Tetragonal LaPd4Sn2 from first principles

The starting structure is a calculated one from the Alexandria database (agm003456530).

Our DFT code relaxed the cell in PBEsol, with our DFT code's soft PAW datasets, plane waves to 420 eV, Gaussian smearing of 0.1 eV. That geometry also served for the hybrid HSE06 (our DFT code). A copy was also relaxed with the machine-learned potential MACE-MPA-0.

Computing times, on virtual CPUs of a shared AMD EPYC server
Method | k-points | One run
PBEsol (our DFT code) | 4×4×8 | 46 s on 1 CPU
r2SCAN (VASP) | 4×4×8 | not given
MS0 (VASP) | 4×4×8 | not given
HSE06 (our DFT code) | 4×4×8 | 79 s on 8 CPUs
MACE-MPA-0 | n/a | under 1 s on 1 CPU
One run is the wall time to compute the 14-atom cell from scratch, at fixed geometry with those k-points, plus any analysis of its bands, orbitals and charges, which differs between methods.

HSE06 tends to make a metal's bands too wide and its moments too large, so a GGA is often nearer to measurement. The density of states is a broadened average over interpolated bands, and can be 20% or more from the value at the Fermi level itself.

data_LaPd4Sn2
_symmetry_space_group_name_H-M 'P42/mnm'
_symmetry_Int_Tables_number 136
_cell_length_a 8.001
_cell_length_b 8.001
_cell_length_c 4.227
_cell_angle_alpha 90
_cell_angle_beta 90
_cell_angle_gamma 90
loop_
_atom_site_label
_atom_site_fract_x
_atom_site_fract_y
_atom_site_fract_z
Pd1 0.1495 0.5918 0
Sn1 0.2821 0.2821 0
La1 0 0 0

Formation energy (eV/atom): PBEsol gives −0.690, MACE-MPA-0 gives −0.673
Volume per atom (Å³): PBEsol gives 19.33, MACE-MPA-0 gives 20.47
Bulk modulus (GPa): PBEsol gives 126, MACE-MPA-0 gives 97
Density of states within 0.4 eV of E_F (states/eV per atom): PBEsol gives 0.58, HSE06 gives 0.45
Shear modulus (GPa): PBEsol gives 38, MACE-MPA-0 gives 26
Debye temperature from elasticity (K): PBEsol gives 245, MACE-MPA-0 gives 204
Highest phonon at Γ (cm⁻¹): PBEsol gives 213, MACE-MPA-0 gives 190

It has no band gap in PBEsol. It has none in HSE06 either.

At 0 K, PBEsol finds no imaginary vibration at the zone centre.